ZrSnS2TeSe (P3m1)

ZrSnS2TeSe was modelled from ZrSnS2Se2 (P3m1; itself made from SnSSe by substitution) by making a 1 + 1 superlattice of Se and Te (0001) planes.

Method
PBE+D3(BJ): plane-wave DFT (VASP), gave the structure

Computing times, on virtual CPUs of a shared server
Method | k-points | One run
PBE+D3(BJ) (VASP) | 12×12×4 | 2.6 min on 1 CPU
One run is the wall time to compute the 6-atom cell from scratch, at fixed geometry with those k-points, plus any analysis of its bands, orbitals and charges, which differs between methods.

The density of states is a broadened average over interpolated bands, and can be 20% or more from the value at the Fermi level itself. The formation energy's elemental references include the S8 molecule.

Structure
data_ZrSnS2TeSe
_symmetry_space_group_name_H-M 'P3m1'
_symmetry_Int_Tables_number 156
_cell_length_a 3.745
_cell_length_b 3.745
_cell_length_c 12.228
_cell_angle_alpha 90
_cell_angle_beta 90
_cell_angle_gamma 120
loop_
_atom_site_label
_atom_site_fract_x
_atom_site_fract_y
_atom_site_fract_z
S1 0.3333 0.6667 0.1128
S2 0.3333 0.6667 0.6403
Te1 0 0 0.3607
Se1 0 0 0.8661
Zr1 0.6667 0.3333 0.9985
Sn1 0.6667 0.3333 0.5216

Properties
Formation energy (eV/atom): PBE+D3(BJ) gives −0.862
Volume per atom (Å³): PBE+D3(BJ) gives 24.76
Density of states within 0.4 eV of E_F (states/eV per atom): PBE+D3(BJ) gives 0.30

It has no band gap in PBE+D3(BJ).